Relaxed structures: Hf4TiC5

One point defect at a time was put into Hf4TiC5: C vacancy (site 2 of 3); Ti vacancy. The perfect cell has 40 atoms. Its lattice was held, and the atoms relaxed.

A neutral C vacancy (site 2 of 3) in Hf4TiC5 (R-3m), 40-atom cell, relaxed in r2SCAN:
{"group": "R3m", "cell": {"a": 6.489, "c": 39.613}, "sites": [["C", "3a", 0, 0, 0.1985], ["C", "3a", 0, 0, 0.401], ["C", "3a", 0, 0, 0.8028], ["C", "3a", 0, 0, 0.9991], ["C", "9b", 0, 0.5, 0.5987], ["C", "9b", 0.0008, 0.5004, 0.8026], ["C", "9b", 0.0024, 0.5012, 0.198], ["C", "9b", 0.1669, 0.3338, 0.7345], ["C", "9b", 0.1678, 0.3355, 0.3329], ["Hf", "3a", 0, 0, 0.1021], ["Hf", "3a", 0, 0, 0.2989], ["Hf", "3a", 0, 0, 0.7006], ["Hf", "3a", 0, 0, 0.8984], ["Hf", "9b", 0.0001, 0.5001, 0.102], ["Hf", "9b", 0.0087, 0.5043, 0.8964], ["Hf", "9b", 0.1676, 0.3351, 0.0348], ["Hf", "9b", 0.1709, 0.3417, 0.6341], ["Ti", "3a", 0, 0, 0.5001], ["Ti", "9b", 0.003, 0.5015, 0.4992]]}

A neutral C vacancy (site 2 of 3) in Hf4TiC5 (R-3m), 40-atom cell, relaxed in PBEsol:
{"group": "R3m", "cell": {"a": 6.442, "c": 39.308}, "sites": [["C", "3a", 0, 0, 0.1982], ["C", "3a", 0, 0, 0.4012], ["C", "3a", 0, 0, 0.803], ["C", "3a", 0, 0, 0.9992], ["C", "9b", 0, 0.5, 0.5986], ["C", "9b", 0.0006, 0.5003, 0.8027], ["C", "9b", 0.002, 0.501, 0.1978], ["C", "9b", 0.1669, 0.3337, 0.7346], ["C", "9b", 0.1676, 0.3352, 0.3329], ["Hf", "3a", 0, 0, 0.1022], ["Hf", "3a", 0, 0, 0.2989], ["Hf", "3a", 0, 0, 0.7007], ["Hf", "3a", 0, 0, 0.8982], ["Hf", "9b", 0.0001, 0.5001, 0.1021], ["Hf", "9b", 0.0081, 0.504, 0.8964], ["Hf", "9b", 0.1675, 0.3349, 0.0347], ["Hf", "9b", 0.1706, 0.3412, 0.6339], ["Ti", "3a", 0, 0, 0.5001], ["Ti", "9b", 0.0027, 0.5013, 0.4993]]}

A neutral Ti vacancy in Hf4TiC5 (R-3m), 40-atom cell, relaxed in r2SCAN:
{"group": "R-3m", "cell": {"a": 6.489, "c": 39.613}, "sites": [["C", "3a", 0, 0, 0], ["C", "6c", 0, 0, 0.1972], ["C", "6c", 0, 0, 0.402], ["C", "9e", 0, 0.5, 0], ["C", "18h", 0.0006, 0.5003, 0.4013], ["C", "18h", 0.0159, 0.5079, 0.8018], ["Hf", "6c", 0, 0, 0.1012], ["Hf", "6c", 0, 0, 0.2986], ["Hf", "18h", 0.0008, 0.5004, 0.2992], ["Hf", "18h", 0.0042, 0.5021, 0.1036], ["Ti", "9d", 0, 0.5, 0.5]]}

A neutral Ti vacancy in Hf4TiC5 (R-3m), 40-atom cell, relaxed in PBEsol:
{"group": "R-3m", "cell": {"a": 6.442, "c": 39.308}, "sites": [["C", "3a", 0, 0, 0], ["C", "6c", 0, 0, 0.197], ["C", "6c", 0, 0, 0.4021], ["C", "9e", 0, 0.5, 0], ["C", "18h", 0.0006, 0.5003, 0.4016], ["C", "18h", 0.0145, 0.5073, 0.8023], ["Hf", "6c", 0, 0, 0.1014], ["Hf", "6c", 0, 0, 0.2987], ["Hf", "18h", 0.0008, 0.5004, 0.2992], ["Hf", "18h", 0.0036, 0.5018, 0.1036], ["Ti", "9d", 0, 0.5, 0.5]]}
